Relaxed structures: SiGe

The Si and Ge atoms of SiGe were arranged in different patterns on the sites that they share. All patterns used one cell of 8 atoms, and the atoms and the lattice relaxed.

SiGe (I212121), relaxed in PBEsol (GPAW):
{"group": "I2_12_12_1", "cell": {"a": 5.557, "b": 5.557, "c": 11.112}, "sites": [["Ge", "4b", 0.25, 0.0079, 0.5], ["Ge", "4c", 0, 0.25, 0.1277], ["Si", "4a", 0.2422, 0.5, 0.75], ["Si", "4c", 0, 0.25, 0.628]]}

SiGe (Cm), relaxed in r2SCAN (VASP):
{"group": "Cm", "cell": {"a": 7.845, "b": 7.842, "c": 6.791, "beta": 125.25}, "sites": [["Ge", "2a", 0.2475, 0, 0.0028], ["Ge", "2a", 0.3802, 0, 0.7527], ["Ge", "4b", 0.2485, 0.254, 0.4971], ["Si", "2a", 0.2551, 0.5, 0.0027], ["Si", "2a", 0.3727, 0.5, 0.7526], ["Si", "4b", 0.3738, 0.2536, 0.2475]]}

SiGe (Cm), relaxed in LDA (CP2K):
{"group": "Cm", "cell": {"a": 7.755, "b": 7.753, "c": 6.714, "beta": 125.26}, "sites": [["Ge", "2a", 0.2478, 0, 0.0024], ["Ge", "2a", 0.3795, 0, 0.7523], ["Ge", "4b", 0.2487, 0.2534, 0.4975], ["Si", "2a", 0.2545, 0.5, 0.0024], ["Si", "2a", 0.373, 0.5, 0.7523], ["Si", "4b", 0.3739, 0.2532, 0.2478]]}
